Computed properties of In4AlAsSb4 (R-3m)

In4AlAsSb4 was derived from In4GaAsSb4 (R-3m; itself made from InSb by substitution) by replacing Ga by Al.

The geometry is from r2SCAN (VASP, 520 eV cutoff) under symmetry constraints. Values from PBEsol (VASP) and the machine-learned potential PET-OMAD-S follow a separate relaxation.

Computing times, on virtual CPUs of a shared Intel Xeon server
Method | k-points | One run
r2SCAN (VASP) | 9×9×9 | 2.7 min on 16 CPUs
PBEsol (VASP) | 9×9×9 | 2.6 min on 8 CPUs
SCAN (VASP) | 9×9×9 | 23 min on 6 CPUs
PET-OMAD-S | n/a | under 1 s on 1 CPU
One run is the wall time to compute the 10-atom cell from scratch, at fixed geometry with those k-points, plus any analysis of its bands, orbitals and charges, which differs between methods.

A machine-learned potential finds that this structure, once disturbed, distorts and gains at least 5 meV per atom. The density of states is a broadened average over interpolated bands, and can be 20% or more from the value at the Fermi level itself.

The crystal is trigonal (R-3m). Its primitive cell in fractional coordinates:
a, b, c = 4.162, 4.162, 17.644 Å; α, β, γ = 90°, 96.77°, 120°
Al 0 0.5 0.5
As 0 0 0
In 0.393 0.6965 0.0895
In 0.607 0.3035 0.9105
In 0.7996 0.8998 0.6994
In 0.2004 0.1002 0.3006
Sb 0.2014 0.6007 0.8021
Sb 0.3927 0.1963 0.589
Sb 0.6073 0.8037 0.411
Sb 0.7986 0.3993 0.1979

Property | r2SCAN | PBEsol | PET-OMAD-S
Formation energy (eV/atom) | −0.047 | −0.002 | −0.002
Volume per atom (Å³) | 26.23 | 25.64 | 25.55
Bulk modulus (GPa) | n/a | n/a | 55
Density of states at E_F (states/eV per atom) | 0.58 | 0.59 | n/a

It has no band gap in r2SCAN.

At 0 K, PET-OMAD-S finds it unstable, with imaginary vibration in a supercell of 40 atoms (down to 27i cm⁻¹).